Relaxed structures: Mn5Ga3Al2

In Mn5Ga3Al2, the spins of the Mn atoms were started parallel, alternating in sign from one plane of Mn to the next, or absent. Indices refer to the conventional cell of the ordered crystal (C2/m). On the tetragonal axes of the simpler crystal in which Al and Ga aren't told apart, (010) is of the type {110}. The atoms, the lattice and the sizes of the moments relaxed in each state.

Mn5Ga3Al2 (C2/m), spins alternating (010) planes, relaxed in PBE:
{"group": "C2/m", "cell": {"a": 8.369, "b": 3.832, "c": 8.529, "beta": 91.43}, "sites": [["Al", "4i", 0.0992, 0.5, 0.8008], ["Ga", "2a", 0, 0, 0], ["Ga", "4i", 0.1994, 0, 0.6027], ["Mn", "2d", 0, 0.5, 0.5], ["Mn", "4i", 0.1006, 0, 0.2999], ["Mn", "4i", 0.2002, 0.5, 0.0996]]}

Mn5Ga3Al2 (C2/m), no spin, relaxed in PBE:
{"group": "C2/m", "cell": {"a": 7.152, "b": 4.122, "c": 8.751, "beta": 105.65}, "sites": [["Al", "4i", 0.099, 0.5, 0.7978], ["Ga", "2a", 0, 0, 0], ["Ga", "4i", 0.2024, 0, 0.6074], ["Mn", "2d", 0, 0.5, 0.5], ["Mn", "4i", 0.1021, 0, 0.3068], ["Mn", "4i", 0.1988, 0.5, 0.0936]]}
